Relaxed structures: Zr2InS4

One point defect at a time was put into Zr2InS4: S vacancy (site 1 of 2); Zr vacancy (site 1 of 2); In interstitial. The perfect cell has 28 atoms. Its lattice was held, and the atoms relaxed.

Zr2InS4 (P2/m), relaxed in r2SCAN (VASP):
{"group": "P2/m", "cell": {"a": 6.309, "b": 3.633, "c": 7.869, "beta": 92.46}, "sites": [["In", "1a", 0, 0, 0], ["S", "2m", 0.323, 0, 0.3091], ["S", "2n", 0.1765, 0.5, 0.6924], ["Zr", "1c", 0, 0, 0.5], ["Zr", "1h", 0.5, 0.5, 0.5]]}

A neutral S vacancy (site 1 of 2) in Zr2InS4 (P2/m), 28-atom cell, relaxed in r2SCAN (VASP):
27
Lattice="-6.3092 7.2659 0.0173 -6.3092 -7.2659 0.0173 5.9925 0 7.8452" pbc="T T T"
In -6.27 -3.494 0.176
In -6.27 3.494 0.176
S -4.437 0 2.336
S -4.334 -3.671 2.422
S -1.196 -1.805 2.401
S -1.196 1.805 2.401
S -4.334 3.671 2.422
S -7.58 -1.848 2.46
S -7.58 1.848 2.46
Zr -6.405 -3.682 3.943
Zr -3.356 -1.732 3.894
Zr -6.472 0 3.887
Zr -3.356 1.732 3.894
Zr -6.405 3.682 3.943
Zr -0.492 0 4.013
Zr -3.172 -5.14 4.125
Zr -3.172 5.14 4.125
S 0.932 -1.714 5.339
S 3.984 0 5.327
S 0.932 1.714 5.339
S -5.443 -1.8 5.443
S -5.443 1.8 5.443
S -2.193 -3.48 5.536
S -2.193 3.48 5.536
S -2.36 0 5.551
In -6.6 0 7.499
In -0.294 0 7.852

A neutral S vacancy (site 1 of 2) in Zr2InS4 (P2/m), 28-atom cell, relaxed in PBEsol (VASP):
27
Lattice="-6.1983 7.1332 0.0119 -6.1983 -7.1332 0.0119 5.8935 0 7.6936" pbc="T T T"
In -6.219 0 0.034
In -6.139 -3.466 0.093
In -6.139 3.466 0.093
S -4.244 -3.608 2.313
S -1.167 -1.767 2.299
S -4.352 0 2.25
S -1.167 1.767 2.299
S -4.244 3.608 2.313
S -7.437 -1.805 2.358
S -7.437 1.805 2.358
Zr -6.281 -3.607 3.848
Zr -3.302 -1.717 3.811
Zr -6.353 0 3.832
Zr -3.302 1.717 3.811
Zr -6.281 3.607 3.848
Zr -0.453 0 3.927
Zr -3.114 -5.068 4.028
Zr -3.114 5.068 4.028
S 0.909 -1.695 5.3
S 3.909 0 5.291
S 0.909 1.695 5.3
S -5.333 -1.777 5.389
S -5.333 1.777 5.389
S -2.151 -3.422 5.453
S -2.309 0 5.461
S -2.151 3.422 5.453
In -6.553 0 7.437

A neutral Zr vacancy (site 1 of 2) in Zr2InS4 (P2/m), 28-atom cell, relaxed in r2SCAN (VASP):
{"group": "C2/m", "cell": {"a": 12.618, "b": 14.532, "c": 9.872, "beta": 127.22}, "sites": [["In", "4e", 0.25, 0.25, 0], ["In", "4i", 0.1891, 0.5, 0.8962], ["S", "4i", 0.232, 0, 0.31], ["S", "4i", 0.2443, 0.5, 0.3114], ["S", "8j", 0.0029, 0.3652, 0.6983], ["S", "8j", 0.0053, 0.1253, 0.6841], ["S", "8j", 0.2458, 0.2475, 0.3125], ["Zr", "2c", 0, 0, 0.5], ["Zr", "4h", 0, 0.2548, 0.5], ["Zr", "8j", 0.2457, 0.378, 0.5]]}

A neutral Zr vacancy (site 1 of 2) in Zr2InS4 (P2/m), 28-atom cell, relaxed in PBEsol (VASP):
{"group": "C2/m", "cell": {"a": 12.397, "b": 14.266, "c": 9.691, "beta": 127.34}, "sites": [["In", "4e", 0.25, 0.25, 0], ["In", "4i", 0.1951, 0.5, 0.9072], ["S", "4i", 0.2285, 0, 0.3043], ["S", "4i", 0.2414, 0.5, 0.3042], ["S", "8j", 0.0056, 0.3651, 0.7048], ["S", "8j", 0.0093, 0.1254, 0.691], ["S", "8j", 0.2427, 0.2473, 0.3064], ["Zr", "2c", 0, 0, 0.5], ["Zr", "4h", 0, 0.2548, 0.5], ["Zr", "8j", 0.2463, 0.3777, 0.4995]]}

A neutral In interstitial in Zr2InS4 (P2/m), 28-atom cell, relaxed in r2SCAN (VASP):
29
Lattice="-6.3092 7.2659 0.0173 -6.3092 -7.2659 0.0173 5.9925 0 7.8452" pbc="T T T"
In -6.393 -3.674 0.037
In -3.155 -1.814 0.009
In -6.393 0.047 0.037
S -7.5 -1.813 2.414
S -10.691 0.026 2.428
S -7.523 1.818 2.437
S -1.214 1.822 2.419
S -4.382 3.614 2.41
S -4.349 -3.604 2.456
S -1.229 -1.813 2.455
S -4.349 -0.022 2.456
Zr -3.313 -5.446 3.94
Zr -6.468 0.01 3.949
Zr -0.158 0.011 3.931
Zr -3.313 1.82 3.94
Zr -6.468 3.629 3.949
Zr -0.158 3.629 3.931
Zr -3.313 5.453 3.857
Zr -3.313 -1.813 4.023
S 0.912 -1.813 5.408
S 4.033 -0.022 5.407
S 0.897 1.822 5.443
S -2.277 3.662 5.424
S -2.244 -3.652 5.47
S -5.435 -1.813 5.483
S -2.244 0.026 5.47
S -5.412 1.818 5.46
In -0.233 3.592 7.843
In -6.542 0.047 7.86

A neutral In interstitial in Zr2InS4 (P2/m), 28-atom cell, relaxed in PBEsol (VASP):
29
Lattice="-6.1983 7.1332 0.0119 -6.1983 -7.1332 0.0119 5.8935 0 7.6936" pbc="T T T"
In -6.257 -3.592 0.03
In -3.099 -1.779 0.006
In -6.257 0.033 0.029
S -7.363 -1.78 2.31
S -10.499 0.028 2.323
S -7.387 1.784 2.331
S -1.189 1.789 2.32
S -4.301 3.545 2.312
S -4.266 -3.536 2.357
S -1.201 -1.78 2.359
S -4.266 -0.024 2.358
Zr -3.255 5.353 3.773
Zr -3.252 -5.347 3.858
Zr -3.248 -1.78 3.944
Zr -6.351 0.008 3.865
Zr -0.152 0.015 3.853
Zr -3.252 1.787 3.859
Zr -6.351 3.558 3.865
Zr -0.152 3.565 3.853
S 0.896 -1.78 5.346
S 3.961 -0.024 5.348
S -2.202 -3.588 5.406
S -5.338 -1.78 5.419
S -2.202 0.028 5.406
S -5.314 1.784 5.398
S 0.884 1.789 5.386
S -2.237 3.597 5.36
In -6.445 0.033 7.7
In -0.246 3.541 7.688
